Computed properties of MgSc2Se2S2 (C2)

This crystal was built from MgAl2Se4 (I-42m) by replacing 50% of the Se by S in an ordered pattern, then replacing Al by Sc.

VASP relaxed the cell in r2SCAN, with PBE PAW potentials (Mg, S, Sc_sv, Se), a 450 eV cutoff, Gaussian smearing of 0.02 eV. A copy was also relaxed with the hybrid HSE06 (VASP), PBEsol (VASP) and the machine-learned potential MACE-MPA-0+D3(BJ).

Computing times, on virtual CPUs of a shared Intel Xeon server
Method | k-points | One run
r2SCAN (VASP) | 5×5×5 | 4.2 min on 1 CPU
PBEsol (VASP) | 5×5×5 | 1.7 min on 1 CPU
mTASK (VASP) | 5×5×5 | 22 min on 1 CPU
DD-r2SCANH (VASP) | 3×3×3 | 5.5 min on 6 CPUs
HSE06 (VASP) | 3×3×3 | 4 min on 12 CPUs
MACE-MPA-0+D3(BJ) | n/a | under 1 s on 1 CPU
One run is the wall time to compute the 7-atom cell from scratch, at fixed geometry with those k-points, plus any analysis of its bands, orbitals and charges, which differs between methods. One run of DD-r2SCANH (VASP) leaves out the run for its permittivity. Semilocal runs correct the energies, forces and stresses of HSE06 (VASP) for a coarse k-mesh, and a single run's time leaves them out.

The formation energy's elemental references include the S8 molecule. The HSE06 k-mesh is coarse, which can put its gap about 0.05 eV off.

Property | r2SCAN | HSE06 | PBEsol | MACE-MPA-0+D3(BJ)
Band gap (eV) | 2.58 | 3.25 | 2.19 | n/a
Formation energy (eV/atom) | −1.696 | −1.649 | −1.422 | −1.500
Volume per atom (Å³) | 27.82 | 28.03 | 26.79 | 26.24
Mean static permittivity | n/a | n/a | 8.4 | n/a
Bulk modulus (GPa) | 28 | n/a | 24 | 33
Harmonic-mean electron mass (m_e) | 1.579 | n/a | 1.348 | n/a
Harmonic-mean hole mass (m_e) | 2.18 | 2.11 | 2.02 | n/a
Mean electronic permittivity | n/a | n/a | 5.31 | n/a

In r2SCAN the gap is nearly direct; the valence edge is mainly Se p; the conduction edge is mainly Sc d.

At 0 K, PBEsol finds no imaginary vibration at the zone centre.

The crystal is monoclinic, C2 (No. 5), with a = 12.892 Å, b = 5.768 Å, c = 5.828 Å, β = 116.0°. Its sites are Mg 2a (0, 0.986, 0); Sc 4c (0.2507, 0.499, 0.242); Se 4c (0.1197, 0.255, 0.377); S 4c (0.3708, 0.252, 0.113). Mg has 2 S at 2.45 and 2 Se at 2.58 Å; Sc has 2 S at 2.45 and 2 Se at 2.57 to 2.58 Å.